Relaxed structures: SnSb2Te4

Biaxial strain was applied to SnSb2Te4 in the (0001) plane. Positive strain is tensile. The atoms and the rest of the lattice relaxed, so that the only stress is the imposed one.

SnSb2Te4 (R-3m), relaxed in BEEF-vdW (VASP):
{"group": "R-3m", "cell": {"a": 4.422, "c": 43.138}, "sites": [["Sb", "6c", 0, 0, 0.4248], ["Sn", "3a", 0, 0, 0], ["Te", "6c", 0, 0, 0.1301], ["Te", "6c", 0, 0, 0.2885]]}

SnSb2Te4 (R-3m), -2.4% biaxial strain in the (0001) plane, relaxed in r2SCAN+rVV10 (our DFT code):
{"group": "R-3m", "cell": {"a": 4.229, "c": 43.249}, "sites": [["Sb", "6c", 0, 0, 0.4245], ["Sn", "3a", 0, 0, 0], ["Te", "6c", 0, 0, 0.1304], ["Te", "6c", 0, 0, 0.289]]}

SnSb2Te4 (R-3m), -2.4% biaxial strain in the (0001) plane, relaxed in rVV10 (our DFT code):
{"group": "R-3m", "cell": {"a": 4.331, "c": 43.072}, "sites": [["Sb", "6c", 0, 0, 0.4265], ["Sn", "3a", 0, 0, 0], ["Te", "6c", 0, 0, 0.1332], ["Te", "6c", 0, 0, 0.2878]]}

SnSb2Te4 (R-3m), -2.4% biaxial strain in the (0001) plane, relaxed in BEEF-vdW (VASP):
{"group": "R-3m", "cell": {"a": 4.316, "c": 44.336}, "sites": [["Sb", "6c", 0, 0, 0.4241], ["Sn", "3a", 0, 0, 0], ["Te", "6c", 0, 0, 0.1293], ["Te", "6c", 0, 0, 0.2889]]}

SnSb2Te4 (R-3m), -2.4% biaxial strain in the (0001) plane, relaxed in LDA (CP2K):
{"group": "R-3m", "cell": {"a": 4.21, "c": 41.716}, "sites": [["Sb", "6c", 0, 0, 0.4263], ["Sn", "3a", 0, 0, 0], ["Te", "6c", 0, 0, 0.1339], ["Te", "6c", 0, 0, 0.2883]]}

SnSb2Te4 (R-3m), -1.2% biaxial strain in the (0001) plane, relaxed in r2SCAN+rVV10 (our DFT code):
{"group": "R-3m", "cell": {"a": 4.281, "c": 42.691}, "sites": [["Sb", "6c", 0, 0, 0.4247], ["Sn", "3a", 0, 0, 0], ["Te", "6c", 0, 0, 0.1306], ["Te", "6c", 0, 0, 0.2889]]}

SnSb2Te4 (R-3m), -1.2% biaxial strain in the (0001) plane, relaxed in rVV10 (our DFT code):
{"group": "R-3m", "cell": {"a": 4.385, "c": 42.509}, "sites": [["Sb", "6c", 0, 0, 0.4268], ["Sn", "3a", 0, 0, 0], ["Te", "6c", 0, 0, 0.1335], ["Te", "6c", 0, 0, 0.2877]]}

SnSb2Te4 (R-3m), -1.2% biaxial strain in the (0001) plane, relaxed in BEEF-vdW (VASP):
{"group": "R-3m", "cell": {"a": 4.369, "c": 43.714}, "sites": [["Sb", "6c", 0, 0, 0.4245], ["Sn", "3a", 0, 0, 0], ["Te", "6c", 0, 0, 0.1298], ["Te", "6c", 0, 0, 0.2887]]}

SnSb2Te4 (R-3m), -1.2% biaxial strain in the (0001) plane, relaxed in LDA (CP2K):
{"group": "R-3m", "cell": {"a": 4.262, "c": 41.176}, "sites": [["Sb", "6c", 0, 0, 0.4264], ["Sn", "3a", 0, 0, 0], ["Te", "6c", 0, 0, 0.134], ["Te", "6c", 0, 0, 0.2882]]}

SnSb2Te4 (R-3m), +1.2% biaxial strain in the (0001) plane, relaxed in r2SCAN+rVV10 (our DFT code):
{"group": "R-3m", "cell": {"a": 4.385, "c": 41.556}, "sites": [["Sb", "6c", 0, 0, 0.4252], ["Sn", "3a", 0, 0, 0], ["Te", "6c", 0, 0, 0.1312], ["Te", "6c", 0, 0, 0.2886]]}

SnSb2Te4 (R-3m), +1.2% biaxial strain in the (0001) plane, relaxed in rVV10 (our DFT code):
{"group": "R-3m", "cell": {"a": 4.491, "c": 41.397}, "sites": [["Sb", "6c", 0, 0, 0.4273], ["Sn", "3a", 0, 0, 0], ["Te", "6c", 0, 0, 0.134], ["Te", "6c", 0, 0, 0.2874]]}

SnSb2Te4 (R-3m), +1.2% biaxial strain in the (0001) plane, relaxed in BEEF-vdW (VASP):
{"group": "R-3m", "cell": {"a": 4.475, "c": 42.534}, "sites": [["Sb", "6c", 0, 0, 0.4251], ["Sn", "3a", 0, 0, 0], ["Te", "6c", 0, 0, 0.1305], ["Te", "6c", 0, 0, 0.2883]]}

SnSb2Te4 (R-3m), +1.2% biaxial strain in the (0001) plane, relaxed in LDA (CP2K):
{"group": "R-3m", "cell": {"a": 4.366, "c": 40.095}, "sites": [["Sb", "6c", 0, 0, 0.4269], ["Sn", "3a", 0, 0, 0], ["Te", "6c", 0, 0, 0.1346], ["Te", "6c", 0, 0, 0.2879]]}

SnSb2Te4 (R-3m), +2.4% biaxial strain in the (0001) plane, relaxed in r2SCAN+rVV10 (our DFT code):
{"group": "R-3m", "cell": {"a": 4.437, "c": 40.972}, "sites": [["Sb", "6c", 0, 0, 0.4255], ["Sn", "3a", 0, 0, 0], ["Te", "6c", 0, 0, 0.1315], ["Te", "6c", 0, 0, 0.2884]]}

SnSb2Te4 (R-3m), +2.4% biaxial strain in the (0001) plane, relaxed in rVV10 (our DFT code):
{"group": "R-3m", "cell": {"a": 4.544, "c": 40.851}, "sites": [["Sb", "6c", 0, 0, 0.4275], ["Sn", "3a", 0, 0, 0], ["Te", "6c", 0, 0, 0.1342], ["Te", "6c", 0, 0, 0.2873]]}

SnSb2Te4 (R-3m), +2.4% biaxial strain in the (0001) plane, relaxed in LDA (VASP):
{"group": "R-3m", "cell": {"a": 4.403, "c": 39.351}, "sites": [["Sb", "6c", 0, 0, 0.4274], ["Sn", "3a", 0, 0, 0], ["Te", "6c", 0, 0, 0.1354], ["Te", "6c", 0, 0, 0.2873]]}

SnSb2Te4 (R-3m), +2.4% biaxial strain in the (0001) plane, relaxed in BEEF-vdW (VASP):
{"group": "R-3m", "cell": {"a": 4.528, "c": 41.911}, "sites": [["Sb", "6c", 0, 0, 0.4256], ["Sn", "3a", 0, 0, 0], ["Te", "6c", 0, 0, 0.131], ["Te", "6c", 0, 0, 0.2881]]}

SnSb2Te4 (R-3m), +2.4% biaxial strain in the (0001) plane, other dimensions held, relaxed in r2SCAN+rVV10 (our DFT code):
{"group": "R-3m", "cell": {"a": 4.437, "c": 42.13}, "sites": [["Sb", "6c", 0, 0, 0.4239], ["Sn", "3a", 0, 0, 0], ["Te", "6c", 0, 0, 0.129], ["Te", "6c", 0, 0, 0.2892]]}

SnSb2Te4 (R-3m), +2.4% biaxial strain in the (0001) plane, other dimensions held, relaxed in rVV10 (our DFT code):
{"group": "R-3m", "cell": {"a": 4.544, "c": 41.947}, "sites": [["Sb", "6c", 0, 0, 0.4265], ["Sn", "3a", 0, 0, 0], ["Te", "6c", 0, 0, 0.1325], ["Te", "6c", 0, 0, 0.2878]]}

SnSb2Te4 (R-3m), +2.4% biaxial strain in the (0001) plane, other dimensions held, relaxed in BEEF-vdW (VASP):
{"group": "R-3m", "cell": {"a": 4.528, "c": 43.15}, "sites": [["Sb", "6c", 0, 0, 0.4236], ["Sn", "3a", 0, 0, 0], ["Te", "6c", 0, 0, 0.128], ["Te", "6c", 0, 0, 0.2891]]}

SnSb2Te4 (R-3m), +2.4% biaxial strain in the (0001) plane, other dimensions held, relaxed in LDA (CP2K):
{"group": "R-3m", "cell": {"a": 4.417, "c": 40.627}, "sites": [["Sb", "6c", 0, 0, 0.4261], ["Sn", "3a", 0, 0, 0], ["Te", "6c", 0, 0, 0.133], ["Te", "6c", 0, 0, 0.2882]]}
